ZrSnHf2O8 (Cmmm)

This crystal was derived from SnGeO4 (Cmmm; itself made from SnO2 by substitution) by replacing Ge by Hf, then making a 1 + 1 superlattice of Sn and Zr (001) planes ({001} on the underlying tetragonal axes).

How was it computed?
Structure relaxed by PBE in the program VASP. Also run on that structure: the hybrid HSE06@PBE (GPAW). Relaxed separately: the machine-learned potential SevenNet-l3i5.

Computing times, on virtual CPUs of a shared server
Method | k-points | One run
PBE (VASP) | 5×5×4 | not given
mBJ (VASP) | 5×5×4 | not given
HSE06@PBE (GPAW) | 3×3×2 | 2.1 min on 4 CPUs
SevenNet-l3i5 | n/a | under 1 s on 1 CPU
One run is the wall time to compute the 12-atom cell from scratch, at fixed geometry with those k-points, plus any analysis of its bands, orbitals and charges, which differs between methods.

What does the calculation predict?
Property | Method and value
Band gap (eV) | PBE gives 2.70, HSE06@PBE gives 4.52
Formation energy (eV/atom) | PBE gives −3.020, SevenNet-l3i5 gives −2.987
Volume per atom (Å³) | PBE gives 12.79, SevenNet-l3i5 gives 12.86
Bulk modulus (GPa) | SevenNet-l3i5 gives 201
Harmonic-mean electron mass (m_e) | PBE gives 0.602

In PBE the gap is direct in this ordered cell; the valence edge is mainly O p; the conduction edge is mainly Zr d and Sn s. mBJ in the program VASP disagrees on the harmonic-mean electron mass, giving 0.856 m_e.

What is known of its stability?
At 0 K, SevenNet-l3i5 finds no imaginary vibration in a supercell of 48 atoms.

Where are the atoms?
The crystal is orthorhombic (Cmmm). Its primitive cell in extended XYZ format, in Å:
12
Lattice="4.8675 0.0073 0 -0.0284 4.8674 0 0 0 6.4794" pbc="T T T"
O 0.932 3.914 1.631
O 0.932 3.914 4.848
O 3.907 0.961 1.631
O 3.907 0.961 4.848
O 1.488 1.499 0
O 1.479 1.49 3.24
O 3.351 3.375 0
O 3.361 3.385 3.24
Hf 2.42 2.437 1.624
Hf 2.42 2.437 4.856
Zr 0 0 0
Sn 0 0 3.24